Relaxed structures: Tl2YBiS4

The Tl and Bi atoms of Tl2YBiS4 were arranged in different patterns on the sites that they share. All patterns used one cell of 16 atoms with 6 of these sites, and the atoms and the lattice relaxed.

Tl2YBiS4 (P2/m), P2/m order with 46% unlike pairs, relaxed in PBEsol (VASP):
{"group": "P2/m", "cell": {"a": 6.999, "b": 4.016, "c": 7.662, "beta": 107.55}, "sites": [["Bi", "1g", 0.5, 0, 0.5], ["S", "2m", 0.2273, 0, 0.7044], ["S", "2n", 0.2549, 0.5, 0.2898], ["Tl", "1a", 0, 0, 0], ["Tl", "1e", 0.5, 0.5, 0], ["Y", "1f", 0, 0.5, 0.5]]}

Tl2YBiS4 (Cmmm), P2/m order with 62% unlike pairs, relaxed in PBEsol (VASP):
{"group": "Cmmm", "cell": {"a": 8.929, "b": 11.411, "c": 3.831}, "sites": [["Bi", "2c", 0, 0.5, 0.5], ["S", "4g", 0.2136, 0, 0], ["S", "4j", 0, 0.2533, 0.5], ["Tl", "4e", 0.25, 0.25, 0], ["Y", "2d", 0, 0, 0.5]]}
